Computed properties of WCrAs2Cl2 (P-6m2)

This crystal was built from WMoP2Cl2 (P-6m2; itself made from MoS2 by substitution) by replacing P by As, then replacing Mo by Cr.

We optimised the atoms and lattice with plane-wave PBE+D3(BJ) in GPAW, keeping the symmetry. We then ran rev-vdW-DF2+U (VASP; U = 3.1 eV on V d, U = 3.7 eV on Cr d), r2SCAN+rVV10 (VASP) and all-electron LDA (VWN) (FLEUR) on the result.

Computing times, on virtual CPUs of a shared server
Method | k-points | One run
PBE+D3(BJ) (GPAW) | 14×14×3 | 2.2 min on 6 CPUs
rev-vdW-DF2+U (VASP) | 14×14×3 | not given
LDA (VWN) (FLEUR) | 14×14×3 | not given
r2SCAN+rVV10 (VASP) | 14×14×3 | not given
One run is the wall time to compute the 6-atom cell from scratch, at fixed geometry with those k-points, plus any analysis of its bands, orbitals and charges, which differs between methods.

A machine-learned potential finds that this structure, once disturbed, distorts and gains at least 151 meV per atom. The density of states is a broadened average over interpolated bands, and can be 20% or more from the value at the Fermi level itself. The spins were started parallel, and another order may lie lower.

The crystal is hexagonal (P-6m2). Its primitive cell in POSCAR format:
WCrAs2Cl2
1.0
2.9747 0 0
-1.4873 2.5761 0
0 0 13.3768
As Cl Cr W
2 2 1 1
Direct
0.6667 0.3333 0.3658
0.6667 0.3333 0.6342
0.3333 0.6667 0.1384
0.3333 0.6667 0.8616
0.3333 0.6667 0.5
0.6667 0.3333 0

Spin moment per atom (μB): PBE+D3(BJ) gives 0.08, rev-vdW-DF2+U gives 0.55, r2SCAN+rVV10 gives 0.24, LDA (VWN) gives 0.00
Volume per atom (Å³): PBE+D3(BJ) gives 17.08
Density of states at E_F (states/eV per atom): PBE+D3(BJ) gives 0.73, rev-vdW-DF2+U gives 0.46, r2SCAN+rVV10 gives 0.58, LDA (VWN) gives 0.79

It has no band gap in PBE+D3(BJ), and the states at the Fermi level are mainly Cr d and W d.